Crystal record: TaNbMo2P4 (Imm2)

The starting structure is that of MoP (P-6m2), with 1/4 of the Mo replaced by Ta and 1/4 of the Mo replaced by Nb in one ordered arrangement.

Method
PBE: plane-wave DFT (VASP), gave the structure
PET-OMat-S: machine-learned potential, relaxed for itself

Computing times, on virtual CPUs of a shared server
Method | k-points | One run
PBE (VASP) | 11×11×11 | 3.8 min on 2 CPUs
PET-OMat-S | n/a | under 1 s on 1 CPU
One run is the wall time to compute the 8-atom cell from scratch, at fixed geometry with those k-points, plus any analysis of its bands, orbitals and charges, which differs between methods.

The density of states is a broadened average over interpolated bands, and can be 20% or more from the value at the Fermi level itself. The formation energy's elemental references include orthorhombic P.

Properties
Property | Method and value
Formation energy (eV/atom) | PBE gives −0.807, PET-OMat-S gives −0.793
Volume per atom (Å³) | PBE gives 15.22, PET-OMat-S gives 15.24
Bulk modulus (GPa) | PET-OMat-S gives 197
Density of states at E_F (states/eV per atom) | PBE gives 0.49

It has no band gap in PBE, and the states at the Fermi level are mainly Mo d and Nb d.

Stability
At 0 K, PET-OMat-S finds no imaginary vibration in a supercell of 64 atoms.

Structure
Orthorhombic, Imm2 (No. 44), with a = 3.279 Å, b = 13.075 Å, c = 5.680 Å
P 4d (0, 0.1285, 0.333), 4d (0, 0.3714, 0.334)
Nb 2a (0, 0, 0.999)
Mo 4d (0, 1/4, 0)
Ta 2b (0, 1/2, 0.001)